Relaxed structures: RbAuBr3

In RbAuBr3, every Rb atom was replaced by Na or Cs. Each began in the structure of RbAuBr3, and the atoms and the lattice relaxed within its symmetry.

CsAuBr3 (C2/m), relaxed in PBE (GPAW):
{"group": "C2/m", "cell": {"a": 14.214, "b": 7.941, "c": 7.937, "beta": 123.83}, "sites": [["Au", "2a", 0, 0, 0], ["Au", "2d", 0, 0.5, 0.5], ["Br", "4i", 0.2092, 0.5, 0.7081], ["Br", "8j", 0.0005, 0.2247, 0.7758], ["Cs", "4i", 0.25, 0, 0.7502]]}

CsAuBr3 (C2/m), held on the lattice of RbAuBr3, relaxed in PBE (GPAW):
{"group": "C2/m", "cell": {"a": 12.929, "b": 7.494, "c": 8.499, "beta": 117.42}, "sites": [["Au", "2a", 0, 0, 0], ["Au", "2d", 0, 0.5, 0.5], ["Br", "4i", 0.2141, 0.5, 0.6503], ["Br", "8j", 0.0272, 0.2362, 0.8122], ["Cs", "4i", 0.2344, 0.5, 0.2334]]}
